Relaxed structures: BaLuCuFeO5

In BaLuCuFeO5, every Fe atom was replaced by Al, Co or Ni. Each began in the structure of BaLuCuFeO5, and the atoms and the lattice relaxed within its symmetry.

BaLuCuFeO5 (P4mm), spin-polarized, not the ground state, relaxed in LDA (GPAW):
{"group": "P4mm", "cell": {"a": 3.799, "c": 7.312}, "sites": [["Ba", "1a", 0, 0, 0.9777], ["Cu", "1b", 0.5, 0.5, 0.2491], ["Fe", "1b", 0.5, 0.5, 0.693], ["Lu", "1a", 0, 0, 0.4566], ["O", "1b", 0.5, 0.5, 0.945], ["O", "2c", 0, 0.5, 0.278], ["O", "2c", 0, 0.5, 0.6485]]}

BaLuCuAlO5 (P4mm), relaxed in PBEsol (VASP):
{"group": "P4mm", "cell": {"a": 3.761, "c": 7.689}, "sites": [["Al", "1b", 0.5, 0.5, 0.7026], ["Ba", "1a", 0, 0, 0.9904], ["Cu", "1b", 0.5, 0.5, 0.2492], ["Lu", "1a", 0, 0, 0.462], ["O", "1b", 0.5, 0.5, 0.9317], ["O", "2c", 0, 0.5, 0.2789], ["O", "2c", 0, 0.5, 0.6404]]}

BaLuCuAlO5 (P4mm), relaxed in LDA (GPAW):
{"group": "P4mm", "cell": {"a": 3.735, "c": 7.578}, "sites": [["Al", "1b", 0.5, 0.5, 0.7024], ["Ba", "1a", 0, 0, 0.9893], ["Cu", "1b", 0.5, 0.5, 0.2475], ["Lu", "1a", 0, 0, 0.4616], ["O", "1b", 0.5, 0.5, 0.9335], ["O", "2c", 0, 0.5, 0.2792], ["O", "2c", 0, 0.5, 0.6408]]}

BaLuCuCoO5 (P4mm), spin-polarized, unstable to distortion according to a learned potential, relaxed in PBEsol (VASP) (doubtful):
{"group": "P4mm", "cell": {"a": 3.788, "c": 7.354}, "sites": [["Ba", "1a", 0, 0, 0.9688], ["Co", "1b", 0.5, 0.5, 0.6974], ["Cu", "1b", 0.5, 0.5, 0.2418], ["Lu", "1a", 0, 0, 0.4607], ["O", "1b", 0.5, 0.5, 0.946], ["O", "2c", 0, 0.5, 0.278], ["O", "2c", 0, 0.5, 0.6517]]}

BaLuCuCoO5 (P4mm), spin-polarized, unstable to distortion according to a learned potential, relaxed in LDA (GPAW) (doubtful):
{"group": "P4mm", "cell": {"a": 3.758, "c": 7.27}, "sites": [["Ba", "1a", 0, 0, 0.9696], ["Co", "1b", 0.5, 0.5, 0.6966], ["Cu", "1b", 0.5, 0.5, 0.2412], ["Lu", "1a", 0, 0, 0.4609], ["O", "1b", 0.5, 0.5, 0.9468], ["O", "2c", 0, 0.5, 0.2782], ["O", "2c", 0, 0.5, 0.6513]]}

BaLuCuNiO5 (P4mm), relaxed in r2SCAN (VASP):
{"group": "P4mm", "cell": {"a": 3.822, "c": 7.376}, "sites": [["Ba", "1a", 0, 0, 0.9664], ["Cu", "1b", 0.5, 0.5, 0.2384], ["Lu", "1a", 0, 0, 0.4617], ["Ni", "1b", 0.5, 0.5, 0.6958], ["O", "1b", 0.5, 0.5, 0.9526], ["O", "2c", 0, 0.5, 0.278], ["O", "2c", 0, 0.5, 0.6517]]}

BaLuCuNiO5 (P4mm), relaxed in PBEsol (VASP):
{"group": "P4mm", "cell": {"a": 3.802, "c": 7.333}, "sites": [["Ba", "1a", 0, 0, 0.9659], ["Cu", "1b", 0.5, 0.5, 0.2364], ["Lu", "1a", 0, 0, 0.4616], ["Ni", "1b", 0.5, 0.5, 0.6976], ["O", "1b", 0.5, 0.5, 0.9547], ["O", "2c", 0, 0.5, 0.2776], ["O", "2c", 0, 0.5, 0.6515]]}

BaLuCuNiO5 (P4mm), relaxed in LDA (GPAW):
{"group": "P4mm", "cell": {"a": 3.768, "c": 7.247}, "sites": [["Ba", "1a", 0, 0, 0.9664], ["Cu", "1b", 0.5, 0.5, 0.2368], ["Lu", "1a", 0, 0, 0.4616], ["Ni", "1b", 0.5, 0.5, 0.6967], ["O", "1b", 0.5, 0.5, 0.9544], ["O", "2c", 0, 0.5, 0.278], ["O", "2c", 0, 0.5, 0.6513]]}

BaLuCuAlO5 (P4mm), held on the lattice of BaLuCuFeO5, relaxed in r2SCAN (VASP):
{"group": "P4mm", "cell": {"a": 3.849, "c": 7.716}, "sites": [["Al", "1b", 0.5, 0.5, 0.7023], ["Ba", "1a", 0, 0, 0.9874], ["Cu", "1b", 0.5, 0.5, 0.2531], ["Lu", "1a", 0, 0, 0.4621], ["O", "1b", 0.5, 0.5, 0.9291], ["O", "2c", 0, 0.5, 0.2797], ["O", "2c", 0, 0.5, 0.6404]]}

BaLuCuAlO5 (P4mm), held on the lattice of BaLuCuFeO5, relaxed in PBEsol (VASP):
{"group": "P4mm", "cell": {"a": 3.83, "c": 7.49}, "sites": [["Al", "1b", 0.5, 0.5, 0.7036], ["Ba", "1a", 0, 0, 0.9839], ["Cu", "1b", 0.5, 0.5, 0.2449], ["Lu", "1a", 0, 0, 0.4601], ["O", "1b", 0.5, 0.5, 0.938], ["O", "2c", 0, 0.5, 0.2774], ["O", "2c", 0, 0.5, 0.6445]]}

BaLuCuAlO5 (P4mm), held on the lattice of BaLuCuFeO5, relaxed in LDA (GPAW):
{"group": "P4mm", "cell": {"a": 3.799, "c": 7.312}, "sites": [["Al", "1b", 0.5, 0.5, 0.703], ["Ba", "1a", 0, 0, 0.9812], ["Cu", "1b", 0.5, 0.5, 0.2428], ["Lu", "1a", 0, 0, 0.459], ["O", "1b", 0.5, 0.5, 0.9414], ["O", "2c", 0, 0.5, 0.2772], ["O", "2c", 0, 0.5, 0.6461]]}
